Orthorhombic PbZn2Se2Te from first principles

This crystal was built from PbCd2Se2Te (Immm; itself made from CdSe by substitution) by replacing Cd by Zn.

How was it computed?
The geometry is from r2SCAN (VASP, 450 eV cutoff) under symmetry constraints. Values from PBEsol (GPAW) and the machine-learned potential PET-OMAD-S follow a separate relaxation.

Computing times, on virtual CPUs of a shared Intel Xeon server
Method | k-points | One run
r2SCAN (VASP) | 9×9×9 | not given
r2SCAN (GPAW) | 9×9×9 | 28 min on 4 CPUs
PBEsol (GPAW) | 9×9×9 | 5.9 min on 6 CPUs
PET-OMAD-S | n/a | under 1 s on 1 CPU
One run is the wall time to compute the 6-atom cell from scratch, at fixed geometry with those k-points, plus any analysis of its bands, orbitals and charges, which differs between methods.

A machine-learned potential finds that this structure, once disturbed, distorts and gains at least 110 meV per atom. The density of states is a broadened average over interpolated bands, and can be 20% or more from the value at the Fermi level itself.

What does the calculation predict?
Property | Method and value
Formation energy (eV/atom) | r2SCAN gives −0.418, PBEsol gives −0.303, PET-OMAD-S gives −0.317
Volume per atom (Å³) | r2SCAN gives 24.62, PBEsol gives 23.45, PET-OMAD-S gives 23.64
Density of states at E_F (states/eV per atom) | r2SCAN gives 0.19, PBEsol gives 0.24

It has no band gap in r2SCAN, and the states at the Fermi level are mainly Te p and Se p.

What is known of its stability?
At 0 K, PET-OMAD-S finds it unstable, with imaginary vibration at the zone centre (down to 121i cm⁻¹).

Where are the atoms?
The crystal is orthorhombic (Immm). Its primitive cell in fractional coordinates:
a, b, c = 3.917, 6.248, 7.072 Å; α, β, γ = 116.22°, 106.08°, 90°
Se 0.3102 0.8102 0.6205
Se 0.6898 0.1898 0.3795
Zn 0.6786 0.6786 0.3572
Zn 0.3214 0.3214 0.6428
Te 0 0.5 0
Pb 0 0 0